Relaxed structures: PbZrO3

A uniaxial stress strained PbZrO3 along [010]. Positive strain is tensile. Indices refer to the conventional cell of the ordered crystal (P21/m). The atoms and the rest of the lattice relaxed, so that the only stress is the imposed one.

PbZrO3 (P21/m), relaxed in HSE06 (VASP):
{"group": "P2_1/m", "cell": {"a": 5.624, "b": 3.478, "c": 7.178, "beta": 96.69}, "sites": [["O", "2e", 0.0599, 0.25, 0.6225], ["O", "2e", 0.3411, 0.75, 0.8833], ["O", "2e", 0.4593, 0.75, 0.3625], ["Pb", "2e", 0.2595, 0.25, 0.082], ["Zr", "2e", 0.2579, 0.75, 0.5829]]}

PbZrO3 (P21/m), -2.4% uniaxial strain along [010], relaxed in HSE06 (VASP):
{"group": "P2_1/m", "cell": {"a": 5.612, "b": 3.396, "c": 7.272, "beta": 96.58}, "sites": [["O", "2e", 0.0531, 0.25, 0.6257], ["O", "2e", 0.3408, 0.75, 0.8825], ["O", "2e", 0.4629, 0.75, 0.3639], ["Pb", "2e", 0.259, 0.25, 0.0834], ["Zr", "2e", 0.2592, 0.75, 0.5846]]}

PbZrO3 (P21/m), -2.4% uniaxial strain along [010], relaxed in PBEsol (VASP):
{"group": "P2_1/m", "cell": {"a": 5.567, "b": 3.371, "c": 7.255, "beta": 96.11}, "sites": [["O", "2e", 0.0448, 0.25, 0.629], ["O", "2e", 0.335, 0.75, 0.8829], ["O", "2e", 0.4673, 0.75, 0.3636], ["Pb", "2e", 0.2564, 0.25, 0.0891], ["Zr", "2e", 0.258, 0.75, 0.5862]]}

PbZrO3 (P21/m), -2.4% uniaxial strain along [010], relaxed in r2SCAN (VASP):
{"group": "P2_1/m", "cell": {"a": 5.621, "b": 3.402, "c": 7.274, "beta": 96.2}, "sites": [["O", "2e", 0.0506, 0.25, 0.6271], ["O", "2e", 0.3385, 0.75, 0.8829], ["O", "2e", 0.4636, 0.75, 0.3634], ["Pb", "2e", 0.2582, 0.25, 0.0869], ["Zr", "2e", 0.2585, 0.75, 0.5857]]}

PbZrO3 (P21/m), -1.2% uniaxial strain along [010], relaxed in HSE06 (VASP):
{"group": "P2_1/m", "cell": {"a": 5.617, "b": 3.438, "c": 7.223, "beta": 96.61}, "sites": [["O", "2e", 0.0564, 0.25, 0.6242], ["O", "2e", 0.3409, 0.75, 0.883], ["O", "2e", 0.4613, 0.75, 0.3633], ["Pb", "2e", 0.2592, 0.25, 0.0828], ["Zr", "2e", 0.2586, 0.75, 0.5838]]}

PbZrO3 (P21/m), -1.2% uniaxial strain along [010], relaxed in PBEsol (VASP):
{"group": "P2_1/m", "cell": {"a": 5.569, "b": 3.412, "c": 7.206, "beta": 96.12}, "sites": [["O", "2e", 0.0478, 0.25, 0.6279], ["O", "2e", 0.3351, 0.75, 0.8836], ["O", "2e", 0.4667, 0.75, 0.3632], ["Pb", "2e", 0.2565, 0.25, 0.0886], ["Zr", "2e", 0.2575, 0.75, 0.5854]]}

PbZrO3 (P21/m), -1.2% uniaxial strain along [010], relaxed in r2SCAN (VASP):
{"group": "P2_1/m", "cell": {"a": 5.625, "b": 3.444, "c": 7.225, "beta": 96.23}, "sites": [["O", "2e", 0.0537, 0.25, 0.6258], ["O", "2e", 0.3387, 0.75, 0.8835], ["O", "2e", 0.4624, 0.75, 0.3629], ["Pb", "2e", 0.2584, 0.25, 0.0862], ["Zr", "2e", 0.2579, 0.75, 0.5849]]}

PbZrO3 (P21/m), +1.2% uniaxial strain along [010], relaxed in HSE06 (VASP):
{"group": "P2_1/m", "cell": {"a": 5.635, "b": 3.522, "c": 7.126, "beta": 96.82}, "sites": [["O", "2e", 0.0639, 0.25, 0.6206], ["O", "2e", 0.3415, 0.75, 0.8836], ["O", "2e", 0.4568, 0.75, 0.3616], ["Pb", "2e", 0.2599, 0.25, 0.0809], ["Zr", "2e", 0.257, 0.75, 0.5817]]}

PbZrO3 (P21/m), +1.2% uniaxial strain along [010], relaxed in PBEsol (VASP):
{"group": "P2_1/m", "cell": {"a": 5.579, "b": 3.495, "c": 7.106, "beta": 96.2}, "sites": [["O", "2e", 0.0544, 0.25, 0.6253], ["O", "2e", 0.3354, 0.75, 0.8849], ["O", "2e", 0.4646, 0.75, 0.3621], ["Pb", "2e", 0.257, 0.25, 0.0871], ["Zr", "2e", 0.2562, 0.75, 0.5837]]}

PbZrO3 (P21/m), +1.2% uniaxial strain along [010], relaxed in r2SCAN (VASP):
{"group": "P2_1/m", "cell": {"a": 5.64, "b": 3.528, "c": 7.123, "beta": 96.38}, "sites": [["O", "2e", 0.0609, 0.25, 0.6226], ["O", "2e", 0.3394, 0.75, 0.8844], ["O", "2e", 0.4588, 0.75, 0.3614], ["Pb", "2e", 0.2589, 0.25, 0.0844], ["Zr", "2e", 0.2563, 0.75, 0.5829]]}

PbZrO3 (P21/m), +2.4% uniaxial strain along [010], relaxed in HSE06 (VASP):
{"group": "P2_1/m", "cell": {"a": 5.647, "b": 3.564, "c": 7.076, "beta": 96.89}, "sites": [["O", "2e", 0.0678, 0.25, 0.6186], ["O", "2e", 0.3419, 0.75, 0.8838], ["O", "2e", 0.454, 0.75, 0.3606], ["Pb", "2e", 0.2604, 0.25, 0.08], ["Zr", "2e", 0.2559, 0.75, 0.5807]]}

PbZrO3 (P21/m), +2.4% uniaxial strain along [010], relaxed in PBEsol (VASP):
{"group": "P2_1/m", "cell": {"a": 5.586, "b": 3.537, "c": 7.056, "beta": 96.25}, "sites": [["O", "2e", 0.0578, 0.25, 0.6237], ["O", "2e", 0.3356, 0.75, 0.8855], ["O", "2e", 0.4632, 0.75, 0.3614], ["Pb", "2e", 0.2573, 0.25, 0.0863], ["Zr", "2e", 0.2554, 0.75, 0.5828]]}

PbZrO3 (P21/m), +2.4% uniaxial strain along [010], relaxed in r2SCAN (VASP):
{"group": "P2_1/m", "cell": {"a": 5.649, "b": 3.57, "c": 7.073, "beta": 96.43}, "sites": [["O", "2e", 0.0644, 0.25, 0.6207], ["O", "2e", 0.3397, 0.75, 0.8848], ["O", "2e", 0.4567, 0.75, 0.3605], ["Pb", "2e", 0.2594, 0.25, 0.0836], ["Zr", "2e", 0.2553, 0.75, 0.582]]}

PbZrO3 (P21/m), +2.4% uniaxial strain along [010], other dimensions held, relaxed in HSE06 (VASP):
{"group": "P2_1/m", "cell": {"a": 5.627, "b": 3.564, "c": 7.179, "beta": 96.69}, "sites": [["O", "2e", 0.0668, 0.25, 0.6171], ["O", "2e", 0.3405, 0.75, 0.8827], ["O", "2e", 0.4543, 0.75, 0.3623], ["Pb", "2e", 0.2614, 0.25, 0.0799], ["Zr", "2e", 0.2563, 0.75, 0.5807]]}

PbZrO3 (P21/m), +2.4% uniaxial strain along [010], other dimensions held, relaxed in PBEsol (VASP):
{"group": "P2_1/m", "cell": {"a": 5.575, "b": 3.537, "c": 7.156, "beta": 96.22}, "sites": [["O", "2e", 0.0575, 0.25, 0.622], ["O", "2e", 0.3345, 0.75, 0.884], ["O", "2e", 0.4626, 0.75, 0.3627], ["Pb", "2e", 0.2585, 0.25, 0.0854], ["Zr", "2e", 0.2558, 0.75, 0.5825]]}

PbZrO3 (P21/m), +2.4% uniaxial strain along [010], other dimensions held, relaxed in r2SCAN (VASP):
{"group": "P2_1/m", "cell": {"a": 5.631, "b": 3.57, "c": 7.175, "beta": 96.28}, "sites": [["O", "2e", 0.0635, 0.25, 0.6192], ["O", "2e", 0.3382, 0.75, 0.8836], ["O", "2e", 0.4568, 0.75, 0.3621], ["Pb", "2e", 0.2604, 0.25, 0.0833], ["Zr", "2e", 0.2557, 0.75, 0.5819]]}
